Crystal record: GdInO3 (P63cm)

The starting structure is Materials Project mp-1212640.

VASP relaxed the atoms and the lattice in PBE+U, with PBE PAW potentials (O, In_d, Gd), a 520 eV cutoff, Gaussian smearing of 0.05 eV, U = 6 eV on Gd f and 4×4×2 k-points along the computed cell's own vectors. The spins are collinear and spin–orbit coupling is left out, so no moment has an orbital part. An atom's moment is the part within a sphere round it, so the atoms' moments needn't add up to the cell's. In a test, a search of spin orders like the one below ended with antiparallel spins for three in four known antiferromagnets, and with parallel ones for seven in eight ferromagnets.

Computing times, on virtual CPUs of a shared server
Method | k-points | Work | Runs | Total CPU time
PBE+U (VASP) | 4×4×2 | 1 cell of 30 atoms, relaxed | 5 | 16 h
A total includes any relaxation, mostly from another method's geometry, and further runs for band edges, spin states, other properties or references, whose cells and meshes can differ.

The PBE+U formation energy is against the pure elements, each relaxed by the same method. It includes the fitted corrections of Wang et al. (2021) that the Materials Project uses: −0.687 eV for each O. In a test on known compounds, such values lay typically 0.05 eV per atom from measured enthalpies, and over 0.18 in one case of ten. It doesn't show whether the crystal is stable against other compounds.

The crystal is hexagonal (P63cm). Its 30-atom cell in POSCAR format:
GdInO3
1.0
6.4314 0 0
-3.2157 5.5697 0
0 0 12.4541
O In Gd
18 6 6
Direct
0.693 0 0.397
0.307 0.307 0.397
0.307 0 0.897
0.693 0.693 0.897
0 0.693 0.397
0 0.307 0.897
0.6393 0 0.0577
0.3607 0.3607 0.0577
0.3607 0 0.5577
0.6393 0.6393 0.5577
0 0.6393 0.0577
0 0.3607 0.5577
0 0 0.196
0 0 0.696
0.3333 0.6667 0.2537
0.6667 0.3333 0.7537
0.3333 0.6667 0.7537
0.6667 0.3333 0.2537
0.6664 0 0.2265
0.3336 0.3336 0.2265
0.3336 0 0.7265
0.6664 0.6664 0.7265
0 0.6664 0.2265
0 0.3336 0.7265
0.3333 0.6667 0.461
0.6667 0.3333 0.961
0.3333 0.6667 0.961
0.6667 0.3333 0.461
0 0 0.497
0 0 0.997

Spin moments in μB, in the same order of atoms:
PBE+U: −0.01 −0.01 0.01 0.01 −0.01 0.01 0.01 0.01 −0.01 −0.01 0.01 −0.01 −0.01 0.01 −0.01 0.01 0.01 −0.01 0.00 0.00 0.00 0.00 0.00 0.00 6.84 −6.84 −6.84 6.84 −6.84 6.84

Net spin moment of the 30-atom cell: PBE+U gives 0.00 μB
Formation energy: PBE+U gives −2.942 eV/atom
Volume: PBE+U gives 14.87 Å³ per atom

In PBE+U the state given has antiparallel spins that cancel, and a gap at the computed k-points. Its spins started with sizes of 7 μB on Gd. The crystal was first relaxed from a start with parallel spins, and two other patterns of signs were then tried at that geometry. The lower lay 1 meV per atom of Gd below the first state, so it was relaxed in its turn and is the one given. The first had parallel spins, with a net moment of 42.00 μB for this cell. So small a difference leaves the true order open. The relaxation kept the symmetry of the atoms and their starting spins. Any distortions of under 0.02 Å were then averaged out.

The measured lattice constant a is 6.3301 Å at 273 K (Li et al., 2018), while PBE+U gives 6.431 Å. The measured lattice constant c is 12.334 Å at 273 K (Li et al., 2018), while PBE+U gives 12.454 Å.